Crystal record: Ti8AlGa5 (C2/m)

Ti8AlGa5 was derived from Ti4Al3 (P6/mmm) by replacing 83.3% of the Al by Ga in an ordered pattern.

r2SCAN: meta-GGA DFT (our DFT code), gave the structure
HSE06: hybrid DFT (our DFT code), relaxed for itself
PBEsol: plane-wave DFT (our DFT code), relaxed for itself
SevenNet-0: machine-learned potential, relaxed for itself

Computing times, on virtual CPUs of a shared AMD EPYC server
Method | k-points | One run
r2SCAN (our DFT code) | 6×6×6 | 2.2 min on 1 CPU
r2SCAN (VASP) | 6×6×6 | not given
PBEsol (our DFT code) | 6×6×6 | 86 s on 1 CPU
r2SCAN (our DFT code, second run) | 6×6×6 | 83 s on 1 CPU
HSE06 (our DFT code) | 6×6×6 | 73 s on 8 CPUs
SevenNet-0 | n/a | under 1 s on 1 CPU
One run is the wall time to compute the 14-atom cell from scratch, at fixed geometry with those k-points, plus any analysis of its bands, orbitals and charges, which differs between methods.

HSE06 tends to make a metal's bands too wide and its moments too large, so a GGA is often nearer to measurement. The density of states is a broadened average over interpolated bands, and can be 20% or more from the value at the Fermi level itself.

data_Ti8AlGa5
_symmetry_space_group_name_H-M 'C2/m'
_symmetry_Int_Tables_number 12
_cell_length_a 10.182
_cell_length_b 9.748
_cell_length_c 5.093
_cell_angle_alpha 90
_cell_angle_beta 119.93
_cell_angle_gamma 90
loop_
_atom_site_label
_atom_site_fract_x
_atom_site_fract_y
_atom_site_fract_z
Ga1 0.2493 0 0.5011
Ga2 0 0.5 0.5
Al1 0 0 0.5
Ga3 0 0.5 0
Ga4 0 0 0
Ti1 0.083 0.2508 0.3334
Ti2 0.2505 0.1339 0.0007

At 0 K, PBEsol finds no imaginary vibration at the zone centre. Its r2SCAN energy of mixing from Ti4Al3 and Ti4Ga3 in the P6/mmm structure is −6 meV/atom.

Property | r2SCAN | HSE06 | PBEsol | SevenNet-0
Formation energy (eV/atom) | −0.485 | −0.465 | −0.473 | −0.374
Volume per atom (Å³) | 15.65 | 15.63 | 15.34 | 16.49
Bulk modulus (GPa) | n/a | n/a | 130 | 118
Density of states within 0.4 eV of E_F (states/eV per atom) | 0.51 | 0.36 | 0.56 | n/a
Shear modulus (GPa) | n/a | n/a | 102 | 43
Debye temperature from elasticity (K) | n/a | n/a | 551 | 370

It has no band gap in r2SCAN, and the states at the Fermi level are mainly Ti d. It has none in HSE06 either.